Relaxed structures: ZrO2

In ZrO2, one O atom in 16 was replaced by N, F or P. All runs used one cell of 24 atoms, in which the atoms and the lattice relaxed.

N substituting for O in ZrO2 (P42/nmc), 1 in 16, spin-polarized, relaxed in r2SCAN (VASP):
24
Lattice="0 7.2139 0 -7.2982 0 0 3.6491 3.607 5.1948" pbc="T T T"
Zr 0 3.606 0.02
Zr 0 7.214 0.02
O -3.649 5.41 0.897
O -3.649 1.803 1.052
O 0 1.803 1.062
O 0 5.41 1.061
O -5.449 3.61 1.571
O -1.849 3.61 1.571
O -5.449 7.211 1.571
O -1.849 7.211 1.571
Zr -1.821 5.41 2.598
Zr 1.821 5.41 2.598
Zr -5.425 9.017 2.618
Zr -1.873 9.017 2.618
O -3.649 5.41 3.578
O 0 5.41 3.637
N 0 9.017 3.558
O -3.649 9.017 3.684
O -1.85 3.647 4.182
O 1.85 3.647 4.182
O -1.85 7.174 4.182
O 1.85 7.174 4.182
Zr 0 3.647 5.163
Zr 0 7.174 5.163

N substituting for O in ZrO2 (P42/nmc), 1 in 16, spin-polarized, relaxed in PBEsol (GPAW):
24
Lattice="0 7.1633 0 -7.2428 0 0 3.6214 3.5816 5.1309" pbc="T T T"
Zr 0 3.584 0.018
Zr 0 7.161 0.018
O -3.621 5.372 0.921
O -3.621 1.791 1.05
O 0 1.791 1.068
O 0 5.372 1.063
O -5.414 3.583 1.533
O -1.829 3.583 1.533
O -5.414 7.161 1.533
O -1.829 7.161 1.533
Zr -1.806 5.372 2.562
Zr 1.806 5.372 2.562
Zr -5.395 8.954 2.591
Zr -1.848 8.954 2.591
O -3.621 5.372 3.554
O 0 5.372 3.603
N 0 8.954 3.551
O -3.621 8.954 3.655
O -1.836 3.623 4.111
O 1.836 3.623 4.111
O -1.836 7.122 4.111
O 1.836 7.122 4.111
Zr 0 3.618 5.097
Zr 0 7.127 5.097

F substituting for O in ZrO2 (P42/nmc), 1 in 16, relaxed in r2SCAN (VASP):
24
Lattice="0 7.2725 0 -7.2203 0 0 3.6101 3.6363 5.1924" pbc="T T T"
Zr -3.61 0.039 0.043
Zr -3.61 3.598 0.043
Zr 0 3.641 0.001
Zr 0 7.268 0.001
O -3.61 5.454 0.961
O -3.61 1.818 1.127
O 0 1.818 1.056
O 0 5.454 1.072
O -5.402 3.639 1.548
O -1.818 3.639 1.548
O -5.402 7.269 1.548
O -1.818 7.269 1.548
Zr -5.326 1.818 2.547
Zr -1.894 1.818 2.547
Zr -1.787 5.454 2.591
Zr 1.787 5.454 2.591
O -3.61 5.454 3.625
F 0 9.091 3.599
O 0 5.454 3.702
O -3.61 9.091 3.67
O -1.776 3.569 4.139
O 1.776 3.569 4.139
O -1.776 7.339 4.139
O 1.776 7.339 4.139

F substituting for O in ZrO2 (P42/nmc), 1 in 16, relaxed in PBEsol (GPAW):
24
Lattice="0 7.2178 0 -7.168 0 0 3.584 3.6089 5.1312" pbc="T T T"
Zr -3.584 0.041 0.043
Zr -3.584 3.568 0.043
Zr 0 3.612 0
Zr 0 7.215 0
O -3.584 5.413 0.973
O -3.584 1.804 1.127
O 0 1.804 1.065
O 0 5.413 1.075
O -5.364 3.611 1.511
O -1.804 3.611 1.511
O -5.364 7.215 1.511
O -1.804 7.215 1.511
Zr -5.29 1.804 2.517
Zr -1.878 1.804 2.517
Zr -1.776 5.413 2.561
Zr 1.776 5.413 2.561
O -3.584 5.413 3.604
O -3.584 9.022 3.643
F 0 9.022 3.578
O 0 5.413 3.675
O -1.763 3.544 4.072
O 1.763 3.544 4.072
O -1.763 7.282 4.072
O 1.763 7.282 4.072

P substituting for O in ZrO2 (P42/nmc), 1 in 16, spin-polarized, relaxed in r2SCAN (VASP):
24
Lattice="0 7.1527 0 -7.678 0 0 3.839 3.5764 5.3636" pbc="T T T"
O -3.839 5.365 0.723
O 0 1.788 0.968
O -3.839 1.788 1.08
O 0 5.365 1.094
O -5.586 3.614 1.688
O -2.092 3.614 1.688
O -5.586 7.115 1.688
O -2.092 7.115 1.688
Zr -5.441 1.788 2.584
Zr -2.237 1.788 2.584
Zr -1.904 5.365 2.808
Zr 1.904 5.365 2.808
P 0 8.941 3.43
O -3.839 5.365 3.565
O 0 5.365 3.77
O -3.839 8.941 3.835
O -1.99 3.721 4.43
O 1.99 3.721 4.43
O -1.99 7.008 4.43
O 1.99 7.008 4.43
Zr 0 3.619 5.328
Zr 0 7.111 5.328
Zr -3.839 3.575 5.356
Zr -3.839 7.154 5.356

P substituting for O in ZrO2 (P42/nmc), 1 in 16, spin-polarized, relaxed in PBEsol (GPAW):
24
Lattice="0 7.0764 0 -7.6528 0 0 3.8264 3.5382 5.2873" pbc="T T T"
O -3.826 5.307 0.752
O 0 1.769 0.981
O -3.826 1.769 1.077
O 0 5.307 1.107
O -5.571 3.572 1.643
O -2.081 3.572 1.643
O -5.571 7.043 1.643
O -2.081 7.043 1.643
Zr -5.413 1.769 2.568
Zr -2.24 1.769 2.568
Zr -1.892 5.307 2.761
Zr 1.892 5.307 2.761
P 0 8.846 3.352
O -3.826 5.307 3.541
O 0 5.307 3.726
O -3.826 8.846 3.811
O -1.986 3.657 4.345
O 1.986 3.657 4.345
O -1.986 6.958 4.345
O 1.986 6.958 4.345
Zr -3.826 3.539 5.28
Zr 0 3.573 5.255
Zr 0 7.042 5.255
Zr -3.826 7.076 5.28
